Relaxed structures: TaSi

In TaSi, every Si atom was replaced by Al or As. Each began in the structure of TaSi, and the atoms and the lattice relaxed within its symmetry.

TaSi (Immm), relaxed in r2SCAN (our DFT code):
{"group": "Immm", "cell": {"a": 3.385, "b": 4.968, "c": 7.784}, "sites": [["Si", "4g", 0, 0.2393, 0], ["Ta", "4i", 0, 0, 0.3033]]}

TaSi (Immm), relaxed in PBEsol (our DFT code):
{"group": "Immm", "cell": {"a": 3.332, "b": 4.974, "c": 7.783}, "sites": [["Si", "4g", 0, 0.239, 0], ["Ta", "4i", 0, 0, 0.3022]]}

TaSi (Immm), relaxed in optB88-vdW (VASP):
{"group": "Immm", "cell": {"a": 3.394, "b": 5.013, "c": 7.824}, "sites": [["Si", "4g", 0, 0.238, 0], ["Ta", "4i", 0, 0, 0.3035]]}

TaSi (Immm), relaxed in MS2 (GPAW):
{"group": "Immm", "cell": {"a": 3.325, "b": 4.988, "c": 7.799}, "sites": [["Si", "4g", 0, 0.2366, 0], ["Ta", "4i", 0, 0, 0.3029]]}

TaSi (Immm), relaxed in AM05 (SIESTA):
{"group": "Immm", "cell": {"a": 3.312, "b": 4.981, "c": 7.782}, "sites": [["Si", "4g", 0, 0.2391, 0], ["Ta", "4i", 0, 0, 0.3017]]}

TaAl (Immm), unstable to distortion according to a learned potential, relaxed in r2SCAN (our DFT code):
{"group": "Immm", "cell": {"a": 2.878, "b": 5.28, "c": 9.099}, "sites": [["Al", "4g", 0, 0.2493, 0], ["Ta", "4i", 0, 0, 0.2663]]}

TaAl (Immm), unstable to distortion according to a learned potential, relaxed in PBEsol (our DFT code):
{"group": "Immm", "cell": {"a": 2.856, "b": 5.264, "c": 9.073}, "sites": [["Al", "4g", 0, 0.2494, 0], ["Ta", "4i", 0, 0, 0.2662]]}

TaAl (Immm), unstable to distortion according to a learned potential, relaxed in optB88-vdW (VASP):
{"group": "Immm", "cell": {"a": 2.891, "b": 5.297, "c": 9.125}, "sites": [["Al", "4g", 0, 0.2488, 0], ["Ta", "4i", 0, 0, 0.2666]]}

TaAl (Immm), unstable to distortion according to a learned potential, relaxed in MS2 (GPAW):
{"group": "Immm", "cell": {"a": 2.858, "b": 5.264, "c": 9.074}, "sites": [["Al", "4g", 0, 0.2484, 0], ["Ta", "4i", 0, 0, 0.2664]]}

TaAl (Immm), unstable to distortion according to a learned potential, relaxed in AM05 (SIESTA):
{"group": "Immm", "cell": {"a": 2.844, "b": 5.271, "c": 9.073}, "sites": [["Al", "4g", 0, 0.2492, 0], ["Ta", "4i", 0, 0, 0.2658]]}

TaAs (Immm), relaxed in r2SCAN (our DFT code):
{"group": "Immm", "cell": {"a": 3.312, "b": 5.689, "c": 7.457}, "sites": [["As", "4g", 0, 0.2463, 0], ["Ta", "4i", 0, 0, 0.298]]}

TaAs (Immm), relaxed in PBEsol (our DFT code):
{"group": "Immm", "cell": {"a": 3.274, "b": 5.573, "c": 7.518}, "sites": [["As", "4g", 0, 0.2455, 0], ["Ta", "4i", 0, 0, 0.2965]]}

TaAs (Immm), relaxed in optB88-vdW (VASP):
{"group": "Immm", "cell": {"a": 3.311, "b": 5.851, "c": 7.464}, "sites": [["As", "4g", 0, 0.2473, 0], ["Ta", "4i", 0, 0, 0.2976]]}

TaAs (Immm), relaxed in MS2 (GPAW):
{"group": "Immm", "cell": {"a": 3.274, "b": 5.533, "c": 7.546}, "sites": [["As", "4g", 0, 0.2447, 0], ["Ta", "4i", 0, 0, 0.2966]]}

TaAs (Immm), relaxed in AM05 (SIESTA):
{"group": "Immm", "cell": {"a": 3.263, "b": 5.637, "c": 7.502}, "sites": [["As", "4g", 0, 0.2457, 0], ["Ta", "4i", 0, 0, 0.2964]]}

TaAs (Immm), held on the lattice of TaSi, relaxed in r2SCAN (our DFT code):
{"group": "Immm", "cell": {"a": 3.385, "b": 4.968, "c": 7.784}, "sites": [["As", "4g", 0, 0.243, 0], ["Ta", "4i", 0, 0, 0.2969]]}

TaAs (Immm), held on the lattice of TaSi, relaxed in PBEsol (our DFT code):
{"group": "Immm", "cell": {"a": 3.332, "b": 4.974, "c": 7.783}, "sites": [["As", "4g", 0, 0.243, 0], ["Ta", "4i", 0, 0, 0.2964]]}

TaAs (Immm), held on the lattice of TaSi, relaxed in optB88-vdW (VASP):
{"group": "Immm", "cell": {"a": 3.394, "b": 5.013, "c": 7.824}, "sites": [["As", "4g", 0, 0.2433, 0], ["Ta", "4i", 0, 0, 0.2963]]}

TaAs (Immm), held on the lattice of TaSi, relaxed in MS2 (GPAW):
{"group": "Immm", "cell": {"a": 3.325, "b": 4.988, "c": 7.8}, "sites": [["As", "4g", 0, 0.243, 0], ["Ta", "4i", 0, 0, 0.2962]]}

TaAs (Immm), held on the lattice of TaSi, relaxed in AM05 (SIESTA):
{"group": "Immm", "cell": {"a": 3.312, "b": 4.982, "c": 7.782}, "sites": [["As", "4g", 0, 0.2432, 0], ["Ta", "4i", 0, 0, 0.2959]]}
